Crystal record: Rb2Cs2Zn4AsP3 (Cm)

This crystal was built from RbKZn2P2 (P-3m1) by replacing K by Cs, then replacing 25% of the P by As in an ordered pattern.

How was it computed?
The geometry is from HSE06 (our DFT code, 420 eV cutoff) under symmetry constraints. Values from r2SCAN (our DFT code) and the machine-learned potential PET-MAD-S 1.6 follow a separate relaxation.

Computing times, on virtual CPUs of a shared AMD EPYC server
Method | k-points | One run
HSE06 (our DFT code) | 4×4×4 | 90 s on 4 CPUs
r2SCAN (our DFT code) | 6×6×6 | 4.1 min on 1 CPU
PET-MAD-S 1.6 | n/a | under 1 s on 1 CPU
One run is the wall time to compute the 12-atom cell from scratch, at fixed geometry with those k-points, plus any analysis of its bands, orbitals and charges, which differs between methods. Semilocal runs correct the energies, forces and stresses of HSE06 (our DFT code) for a coarse k-mesh, and a single run's time leaves them out.

The formation energy's elemental references include orthorhombic P. The HSE06 k-mesh is coarse, which can put its gap about 0.05 eV off.

Where are the atoms?
The crystal is monoclinic (Cm). Its primitive cell in extended XYZ format, in Å:
12
Lattice="-2.0794 3.6016 0 -6.2407 -3.6031 0 2.0806 3.6023 11.3187" pbc="T T T"
As -0.003 2.399 8.579
P -4.153 2.404 8.591
P -6.24 1.199 2.74
P -2.08 1.2 2.726
Cs -2.089 3.596 5.649
Cs -4.153 0.003 5.636
Zn -6.241 -1.202 2.733
Zn -4.16 2.4 2.724
Zn 0.054 4.833 8.59
Zn -2.131 1.171 8.592
Rb -2.075 3.604 0.025
Rb -4.164 -0.003 0.009

What is known of its stability?
At 0 K, HSE06 finds no imaginary vibration at the zone centre.

What does the calculation predict?
Property | HSE06 | r2SCAN | PET-MAD-S 1.6
Band gap (eV) | 1.25 | 0.78 | n/a
Formation energy (eV/atom) | −0.482 | −0.549 | −0.565
Volume per atom (Å³) | 28.27 | 27.79 | 27.58
Bulk modulus (GPa) | n/a | n/a | 37

Local-orbital PBEsol in the program CP2K disagrees on the band gap, giving 0.40 eV. PBEsol in our DFT code disagrees on the band gap, giving 0.46 eV. The hybrid DD-PBE0+SOC in our DFT code has no result, as it needs a permittivity, and no sound one was reached.